NdFe2Sb2 (I4/mmm)

NdFe2Sb2 was derived from SmFe2Sb2 (I4/mmm; itself made from SmNi2Si2 by substitution) by replacing Sm by Nd.

How was it computed?
PBE: plane-wave DFT (VASP), gave the structure

Computing times, on virtual CPUs of a shared server
Method | k-points | One run
PBE (VASP) | 9×9×9 | 2.3 min on 6 CPUs
One run is the wall time to compute the 5-atom cell from scratch, at fixed geometry with those k-points, plus any analysis of its bands, orbitals and charges, which differs between methods.

A machine-learned potential finds that this structure, once disturbed, distorts and gains at least 79 meV per atom. The density of states is a broadened average over interpolated bands, and can be 20% or more from the value at the Fermi level itself. PBE: Without U the 4f levels lie too near the Fermi level. The spins were started parallel, and another order may lie lower.

Where are the atoms?
The crystal is tetragonal (I4/mmm). Its primitive cell in POSCAR format:
NdFe2Sb2
1.0
-3.8066 0 0
0 3.8066 0
1.9033 -1.9033 -7.4701
Fe Sb Nd
2 2 1
Direct
0.25 0.75 0.5
0.75 0.25 0.5
0.3716 0.3716 0.7432
0.6284 0.6284 0.2568
0 0 0

What does the calculation predict?
Property | PBE
Formation energy (eV/atom) | −0.281
Spin moment per atom (μB) | 1.73
Volume per atom (Å³) | 21.65
Density of states at E_F (states/eV per atom) | 1.48

It has no band gap in PBE, and the states at the Fermi level are mainly Nd f and Fe d. The machine-learned potential MACE-MPA-0 has no result, as it relaxes the crystal to another structure.